Computed properties of Ti2RuMo (P4/mmm)

This crystal was derived from Ti2RuCo (P4/mmm; itself made from RuAl by substitution) by replacing Co by Mo.

Method
PBEsol: plane-wave DFT (VASP), gave the structure
PET-OMat-S: machine-learned potential, relaxed for itself

Computing times, on virtual CPUs of a shared server
Method | k-points | One run
PBEsol (VASP) | 13×13×7 | not given
r2SCAN (GPAW) | 13×13×7 | 2.3 min on 8 CPUs
PET-OMat-S | n/a | under 1 s on 1 CPU
One run is the wall time to compute the 4-atom cell from scratch, at fixed geometry with those k-points, plus any analysis of its bands, orbitals and charges, which differs between methods.

The plasma energy is the unscreened one, from the bands' slopes on the Fermi surface, which was sampled on a fine grid of its own, and not on the k-mesh. It is not the plasmon's energy, which is shifted by transitions between bands. Among metals that have been measured, Drude fits to optical data mostly come within 10% of such values for simple and noble metals. They are up to about 40% lower for transition metals and their compounds, and lower still for strongly correlated ones. The mean over directions is a root mean square. The product ρλ of resistivity and mean free path follows from the Fermi surface alone, which was sampled on a fine grid of its own, and not on the k-mesh. It assumes one mean free path λ for all electrons, and gives neither ρ nor λ by itself. The smaller it is, the less resistivity a thin film's or wire's surfaces add. As a guide to real films it is rough: among metals that have been measured, fits to resistivity against thickness match it for some, and are larger for most, at times tenfold. The mean over directions is a harmonic one.

Structure
The crystal is tetragonal, P4/mmm (No. 123), with a = 3.069 Å, c = 6.241 Å. Its sites are Ti 2g (0, 0, 0.256); Mo 1c (1/2, 1/2, 0); Ru 1d (1/2, 1/2, 1/2).

Stability
At 0 K, PBEsol finds no imaginary vibration at the zone centre.

Properties
Property | PBEsol | PET-OMat-S
Formation energy (eV/atom) | −0.415 | −0.408
Volume per atom (Å³) | 14.70 | 15.22
Drude plasma energy (mean over directions), in eV | 6.76 | n/a
Resistivity times mean free path, ρλ (mean over directions), in 10⁻¹⁶ Ω m² | 6.73 | n/a

It has no band gap in PBEsol, and the states at the Fermi level are mainly Ti d and Mo d.